Relaxed structures: TiMoN

In TiMoN, every Ti atom was replaced by V or Zr. Each began in the structure of TiMoN, and the atoms and the lattice relaxed within its symmetry.

TiMoN (P31m), relaxed in r2SCAN:
{"group": "P31m", "cell": {"a": 5.12, "c": 4.768}, "sites": [["Mo", "3c", 0, 0.6685, 0.2471], ["N", "1a", 0, 0, 0.0011], ["N", "2b", "1/3", "2/3", 0.5038], ["Ti", "3c", 0, 0.3333, 0.75]]}

TiMoN (P31m), relaxed in PBEsol:
{"group": "P31m", "cell": {"a": 5.087, "c": 4.739}, "sites": [["Mo", "3c", 0, 0.6688, 0.2484], ["N", "1a", 0, 0, 0.0007], ["N", "2b", "1/3", "2/3", 0.5029], ["Ti", "3c", 0, 0.3331, 0.7495]]}

VMoN (P31m), relaxed in r2SCAN:
{"group": "P31m", "cell": {"a": 5.022, "c": 4.651}, "sites": [["Mo", "3c", 0, 0.6743, 0.248], ["N", "1a", 0, 0, 0.9775], ["N", "2b", "1/3", "2/3", 0.5187], ["V", "3c", 0, 0.3303, 0.7471]]}

VMoN (P31m), relaxed in PBEsol:
{"group": "P31m", "cell": {"a": 4.999, "c": 4.614}, "sites": [["Mo", "3c", 0, 0.6732, 0.2485], ["N", "1a", 0, 0, 0.9786], ["N", "2b", "1/3", "2/3", 0.518], ["V", "3c", 0, 0.3302, 0.7467]]}

ZrMoN (P31m), relaxed in PBEsol:
{"group": "P31m", "cell": {"a": 5.293, "c": 4.998}, "sites": [["Mo", "3c", 0, 0.6706, 0.2528], ["N", "1a", 0, 0, 0.0318], ["N", "2b", "1/3", "2/3", 0.4767], ["Zr", "3c", 0, 0.3328, 0.7521]]}

VMoN (P31m), held on the lattice of TiMoN, relaxed in r2SCAN:
{"group": "P31m", "cell": {"a": 5.121, "c": 4.767}, "sites": [["Mo", "3c", 0, 0.6767, 0.2515], ["N", "1a", 0, 0, 0.981], ["N", "2b", "1/3", "2/3", 0.5169], ["V", "3c", 0, 0.3268, 0.7436]]}

VMoN (P31m), held on the lattice of TiMoN, relaxed in PBEsol:
{"group": "P31m", "cell": {"a": 5.087, "c": 4.74}, "sites": [["Mo", "3c", 0, 0.6752, 0.2518], ["N", "1a", 0, 0, 0.9821], ["N", "2b", "1/3", "2/3", 0.5161], ["V", "3c", 0, 0.327, 0.7435]]}
